Crystal record: Cr5Cu (Cmmm)

This crystal was modelled from V5Cu (Cmmm) by replacing V by Cr.

We optimised the atoms and lattice with plane-wave r2SCAN, keeping the symmetry. For comparison we relaxed it with the hybrid HSE06, PBEsol and the machine-learned potential PET-OMat-S.

Computing times, on virtual CPUs of a shared AMD EPYC server
Method | k-points | One run
r2SCAN | 10×10×13 | 89 s on 1 CPU
PBEsol | 10×10×13 | 42 s on 1 CPU
r2SCAN+rVV10 | 10×10×13 | 49 s on 1 CPU
HSE06 | 8×8×11 | 55 s on 6 CPUs
PET-OMat-S | n/a | 1.2 s on 1 CPU
One run is the wall time to compute the 6-atom cell from scratch, at fixed geometry with those k-points, plus any analysis of its bands, orbitals and charges, which differs between methods.

The properties listed below are for a state with no moment on Cr. HSE06 tends to make a metal's bands too wide and its moments too large, so a GGA is often nearer to measurement. The density of states is a broadened average over interpolated bands, and can be 20% or more from the value at the Fermi level itself. A review of the runs doubts the formation energy from r2SCAN, r2SCAN+rVV10 and HSE06, as the reference from which the result counts may be unsound.

The crystal is orthorhombic (Cmmm). Its primitive cell in POSCAR format:
Cr5Cu
1.0
1.9863 -5.9369 0
1.9863 5.9369 0
0 0 2.8964
Cr Cu
5 1
Direct
0 0 0
0.6713 0.3287 0
0.3287 0.6713 0
0.8381 0.1619 0.5
0.1619 0.8381 0.5
0.5 0.5 0.5

At 0 K, r2SCAN finds no imaginary vibration at the zone centre. In r2SCAN it is unstable against its elements.

Property | Method and value
Formation energy (eV/atom) | r2SCAN gives 0.434, HSE06 gives 1.151, PBEsol gives 0.206, PET-OMat-S gives 0.202
Volume per atom (Å³) | r2SCAN gives 11.39, HSE06 gives 11.23, PBEsol gives 11.22, PET-OMat-S gives 11.87
Bulk modulus (GPa) | PBEsol gives 259, PET-OMat-S gives 134
Density of states at E_F (states/eV per atom) | r2SCAN gives 0.86, HSE06 gives 0.63, PBEsol gives 0.91
Shear modulus (GPa) | PBEsol gives 86, PET-OMat-S gives 79
Debye temperature from elasticity (K) | PBEsol gives 492, PET-OMat-S gives 469
Highest phonon at Γ (cm⁻¹) | r2SCAN gives 351, HSE06 gives 366, PBEsol gives 349, PET-OMat-S gives 322

It has no band gap in r2SCAN, and the states at the Fermi level are mainly Cr d. It has none in HSE06 either.